Relaxed structures: CsI

Biaxial strain was applied to CsI in the (001) plane. Positive strain is tensile. The atoms and the rest of the lattice relaxed, so that the only stress is the imposed one.

CsI (Fm-3m), relaxed in PBE+D3(BJ)+SOC (SIESTA):
{"group": "Fm-3m", "cell": {"a": 7.695}, "sites": [["Cs", "4a", 0, 0, 0], ["I", "4b", 0, 0, 0.5]]}

CsI (Fm-3m), -3% biaxial strain in the (001) plane, relaxed in PBEsol (GPAW):
{"group": "I4/mmm", "cell": {"a": 5.243, "c": 7.693}, "sites": [["Cs", "2a", 0, 0, 0], ["I", "2b", 0, 0, 0.5]]}

CsI (Fm-3m), -3% biaxial strain in the (001) plane, relaxed in r2SCAN (VASP):
{"group": "I4/mmm", "cell": {"a": 5.344, "c": 7.837}, "sites": [["Cs", "2a", 0, 0, 0], ["I", "2b", 0, 0, 0.5]]}

CsI (Fm-3m), -3% biaxial strain in the (001) plane, relaxed in PBE+D3(BJ)+SOC (SIESTA):
{"group": "I4/mmm", "cell": {"a": 5.278, "c": 7.729}, "sites": [["Cs", "2a", 0, 0, 0], ["I", "2b", 0, 0, 0.5]]}

CsI (Fm-3m), -1.5% biaxial strain in the (001) plane, relaxed in PBEsol (GPAW):
{"group": "I4/mmm", "cell": {"a": 5.324, "c": 7.669}, "sites": [["Cs", "2a", 0, 0, 0], ["I", "2b", 0, 0, 0.5]]}

CsI (Fm-3m), -1.5% biaxial strain in the (001) plane, relaxed in r2SCAN (VASP):
{"group": "I4/mmm", "cell": {"a": 5.426, "c": 7.814}, "sites": [["Cs", "2a", 0, 0, 0], ["I", "2b", 0, 0, 0.5]]}

CsI (Fm-3m), -1.5% biaxial strain in the (001) plane, relaxed in PBE+D3(BJ)+SOC (SIESTA):
{"group": "I4/mmm", "cell": {"a": 5.36, "c": 7.713}, "sites": [["Cs", "2a", 0, 0, 0], ["I", "2b", 0, 0, 0.5]]}

CsI (Fm-3m), +1.5% biaxial strain in the (001) plane, relaxed in PBEsol (GPAW):
{"group": "I4/mmm", "cell": {"a": 5.486, "c": 7.621}, "sites": [["Cs", "2a", 0, 0, 0], ["I", "2b", 0, 0, 0.5]]}

CsI (Fm-3m), +1.5% biaxial strain in the (001) plane, relaxed in r2SCAN (VASP):
{"group": "I4/mmm", "cell": {"a": 5.592, "c": 7.769}, "sites": [["Cs", "2a", 0, 0, 0], ["I", "2b", 0, 0, 0.5]]}

CsI (Fm-3m), +1.5% biaxial strain in the (001) plane, relaxed in PBE+D3(BJ)+SOC (SIESTA):
{"group": "I4/mmm", "cell": {"a": 5.523, "c": 7.679}, "sites": [["Cs", "2a", 0, 0, 0], ["I", "2b", 0, 0, 0.5]]}

CsI (Fm-3m), +3% biaxial strain in the (001) plane, relaxed in PBEsol (GPAW):
{"group": "I4/mmm", "cell": {"a": 5.567, "c": 7.597}, "sites": [["Cs", "2a", 0, 0, 0], ["I", "2b", 0, 0, 0.5]]}

CsI (Fm-3m), +3% biaxial strain in the (001) plane, relaxed in PBE+D3(BJ) (VASP):
{"group": "I4/mmm", "cell": {"a": 5.614, "c": 7.671}, "sites": [["Cs", "2a", 0, 0, 0], ["I", "2b", 0, 0, 0.5]]}

CsI (Fm-3m), +3% biaxial strain in the (001) plane, relaxed in r2SCAN (VASP):
{"group": "I4/mmm", "cell": {"a": 5.674, "c": 7.747}, "sites": [["Cs", "2a", 0, 0, 0], ["I", "2b", 0, 0, 0.5]]}

CsI (Fm-3m), +3% biaxial strain in the (001) plane, relaxed in PBE+D3(BJ)+SOC (SIESTA):
{"group": "I4/mmm", "cell": {"a": 5.605, "c": 7.66}, "sites": [["Cs", "2a", 0, 0, 0], ["I", "2b", 0, 0, 0.5]]}

CsI (Fm-3m), +3% biaxial strain in the (001) plane, other dimensions held, relaxed in PBEsol (GPAW):
{"group": "I4/mmm", "cell": {"a": 5.567, "c": 7.644}, "sites": [["Cs", "2a", 0, 0, 0], ["I", "2b", 0, 0, 0.5]]}

CsI (Fm-3m), +3% biaxial strain in the (001) plane, other dimensions held, relaxed in r2SCAN (VASP):
{"group": "I4/mmm", "cell": {"a": 5.674, "c": 7.791}, "sites": [["Cs", "2a", 0, 0, 0], ["I", "2b", 0, 0, 0.5]]}

CsI (Fm-3m), +3% biaxial strain in the (001) plane, other dimensions held, relaxed in PBE+D3(BJ)+SOC (SIESTA):
{"group": "I4/mmm", "cell": {"a": 5.605, "c": 7.695}, "sites": [["Cs", "2a", 0, 0, 0], ["I", "2b", 0, 0, 0.5]]}
